Tetragonal CsLi2Cl3 from first principles

This crystal was derived from CsLi2Br3 (P-4m2) by replacing Br by Cl.

We optimised the atoms and lattice with plane-wave HSE06 in our DFT code, keeping the symmetry. For comparison we relaxed it with r2SCAN (our DFT code), r2SCAN+SOC (our DFT code) and the machine-learned potential SevenNet-0.

Computing times, on virtual CPUs of a shared AMD EPYC server
Method | k-points | One run
HSE06 (our DFT code) | 7×7×3 | 60 s on 2 CPUs
r2SCAN (our DFT code) | 7×7×3 | 25 s on 1 CPU
r2SCAN+SOC (our DFT code) | 7×7×3 | 42 s on 1 CPU
r2SCAN-L (VASP) | 7×7×3 | not given
MN12-SX (VASP) | 4×4×2 | not given
HSE06+BSE (VASP) | 5×5×2 | not given
SevenNet-0 | n/a | under 1 s on 1 CPU
One run is the wall time to compute the 6-atom cell from scratch, at fixed geometry with those k-points, plus any analysis of its bands, orbitals and charges, which differs between methods. The time of a method with +BSE in its name includes its semilocal bands and screening, but not the run whose gap it borrows.

The crystal is tetragonal, P-4m2 (No. 115), with a = 4.049 Å, c = 9.379 Å. Its sites are Li 2g (0, 1/2, 0.366); Cl 1d (0, 0, 1/2), 2f (1/2, 1/2, 0.221); Cs 1a (0, 0, 0).

Property | HSE06 | r2SCAN | r2SCAN+SOC | SevenNet-0
Band gap (eV) | 6.84 | 6.19 | 6.16 | n/a
Formation energy (eV/atom) | −1.977 | −2.113 | −2.113 | −1.913
Volume per atom (Å³) | 25.62 | 25.32 | 25.31 | 26.13
Bulk modulus (GPa) | 21 | 23 | n/a | 21
Harmonic-mean electron mass (m_e) | 0.425 | 0.701 | 0.702 | n/a
Shear modulus (GPa) | 11 | 11 | n/a | 10
Debye temperature from elasticity (K) | 222 | 228 | n/a | 213
Highest TO phonon at Γ (cm⁻¹) | n/a | n/a | n/a | 351

In HSE06 the gap is direct. In VASP, PBEsol gives a harmonic-mean electron mass of 0.536 m_e (while in our DFT code it gives 0.422 m_e). LDA in the program Quantum ESPRESSO disagrees on the volume per atom, giving 22.91 Å³. Excitons were added by the Bethe-Salpeter equation (HSE06+BSE, in VASP), on PBEsol bands moved rigidly to the gap of HSE06. The equation's k-mesh and limited bands can put its refractive index 5% off, or 10% near the absorption edge. HSE06's gap is often 1 to 3 eV too narrow in a wide-gap crystal, and about 1 eV in a thin film, which puts the excitons too low by as much, and an index up to 15% too high. In HSE06+BSE, the mean refractive index at 589 nm is 1.81.

At 0 K, PBEsol in our DFT code finds no imaginary vibration at the zone centre.